Ti5WCo4 (P4/mmm)

The starting structure is a calculated one from the Alexandria database (agm006032225).

Method
r2SCAN: meta-GGA DFT (our DFT code), gave the structure
HSE06: hybrid DFT (our DFT code), at the r2SCAN geometry
PBEsol: plane-wave DFT (our DFT code), relaxed for itself
SevenNet-l3i5: machine-learned potential, relaxed for itself

Computing times, on virtual CPUs of a shared AMD EPYC server
Method | k-points | One run
r2SCAN (our DFT code) | 10×10×2 | 52 s on 1 CPU
r2SCAN (VASP) | 10×10×2 | not given
PBEsol (our DFT code) | 10×10×2 | 35 s on 1 CPU
r2SCAN+rVV10 (our DFT code) | 10×10×2 | 33 s on 1 CPU
HSE06 (our DFT code) | 10×10×2 | 52 s on 6 CPUs
HISS (our DFT code) | 10×10×2 | 61 s on 6 CPUs
SevenNet-l3i5 | n/a | under 1 s on 1 CPU
One run is the wall time to compute the 10-atom cell from scratch, at fixed geometry with those k-points, plus any analysis of its bands, orbitals and charges, which differs between methods.

The properties listed below are for a state with no moment on Co. HSE06 tends to make a metal's bands too wide and its moments too large, so a GGA is often nearer to measurement. The density of states is a broadened average over interpolated bands, and can be 20% or more from the value at the Fermi level itself.

Structure
Tetragonal, P4/mmm (No. 123), with a = 3.030 Å, c = 14.718 Å
Ti 1a (0, 0, 0), 2g (0, 0, 0.1936), 2g (0, 0, 0.3915)
Co 2h (1/2, 1/2, 0.0958), 2h (1/2, 1/2, 0.2862)
W 1d (1/2, 1/2, 1/2)

Properties
Property | r2SCAN | HSE06 | PBEsol | SevenNet-l3i5
Formation energy (eV/atom) | −0.215 | n/a | −0.323 | −0.380
Volume per atom (Å³) | 13.51 | n/a | 13.24 | 13.77
Bulk modulus (GPa) | n/a | n/a | 195 | 166
Density of states at E_F (states/eV per atom) | 0.97 | 0.66 | 1.03 | n/a
Shear modulus (GPa) | n/a | n/a | 55 | 22
Debye temperature from elasticity (K) | n/a | n/a | 368 | 237
Highest phonon at Γ (cm⁻¹) | n/a | n/a | 340 | 244

It has no band gap in r2SCAN, and the states at the Fermi level are mainly Co d and Ti d. It has none in HSE06 or HISS either. The force field EAM disagrees on the volume per atom, giving 14.78 Å³.

Stability
At 0 K, PBEsol finds no imaginary vibration at the zone centre.